Relaxed structures: Pb2SnS2Te

In Pb2SnS2Te, every Pb atom was replaced by Ge, Cd or Hg. Each began in the structure of Pb2SnS2Te, and the atoms and the lattice relaxed within its symmetry.

Pb2SnS2Te (Imm2), unstable to distortion according to a learned potential, relaxed in AM05 (SIESTA):
{"group": "Imm2", "cell": {"a": 4.287, "b": 6.153, "c": 12.915}, "sites": [["Pb", "2a", 0, 0, 0.0029], ["Pb", "2a", 0, 0, 0.6829], ["S", "2b", 0, 0.5, 0.3368], ["S", "2b", 0, 0.5, 0.6658], ["Sn", "2a", 0, 0, 0.3179], ["Te", "2b", 0, 0.5, 0.9937]]}

Ge2SnS2Te (Imm2), unstable to distortion according to a learned potential, relaxed in AM05 (SIESTA):
{"group": "Imm2", "cell": {"a": 4.019, "b": 5.753, "c": 12.409}, "sites": [["Ge", "2a", 0, 0, 0.6741], ["Ge", "2a", 0, 0, 0.9852], ["S", "2b", 0, 0.5, 0.3516], ["S", "2b", 0, 0.5, 0.6619], ["Sn", "2a", 0, 0, 0.3094], ["Te", "2b", 0, 0.5, 0.0178]]}

Cd2SnS2Te (Imm2), unstable to distortion according to a learned potential, relaxed in AM05 (SIESTA):
{"group": "Imm2", "cell": {"a": 4.073, "b": 5.767, "c": 12.124}, "sites": [["Cd", "2a", 0, 0, 0.6865], ["Cd", "2a", 0, 0, 0.9982], ["S", "2b", 0, 0.5, 0.3324], ["S", "2b", 0, 0.5, 0.6572], ["Sn", "2a", 0, 0, 0.3154], ["Te", "2b", 0, 0.5, 0.0103]]}

Hg2SnS2Te (Imm2), unstable to distortion according to a learned potential, relaxed in AM05 (SIESTA):
{"group": "Imm2", "cell": {"a": 4.078, "b": 5.737, "c": 12.274}, "sites": [["Hg", "2a", 0, 0, 0.6835], ["Hg", "2a", 0, 0, 0.9937], ["S", "2b", 0, 0.5, 0.3291], ["S", "2b", 0, 0.5, 0.6688], ["Sn", "2a", 0, 0, 0.3156], ["Te", "2b", 0, 0.5, 0.0093]]}

Cd2SnS2Te (Imm2), held on the lattice of Pb2SnS2Te, relaxed in PBEsol (VASP):
{"group": "Imm2", "cell": {"a": 4.249, "b": 6.098, "c": 12.79}, "sites": [["Cd", "2a", 0, 0, 0.0355], ["Cd", "2a", 0, 0, 0.6895], ["S", "2b", 0, 0.5, 0.3062], ["S", "2b", 0, 0.5, 0.6513], ["Sn", "2a", 0, 0, 0.3211], ["Te", "2b", 0, 0.5, 0.9964]]}

Cd2SnS2Te (Imm2), held on the lattice of Pb2SnS2Te, relaxed in AM05 (SIESTA):
{"group": "Imm2", "cell": {"a": 4.287, "b": 6.15, "c": 12.92}, "sites": [["Cd", "2a", 0, 0, 0.0375], ["Cd", "2a", 0, 0, 0.6909], ["S", "2b", 0, 0.5, 0.3041], ["S", "2b", 0, 0.5, 0.6493], ["Sn", "2a", 0, 0, 0.3227], ["Te", "2b", 0, 0.5, 0.9955]]}
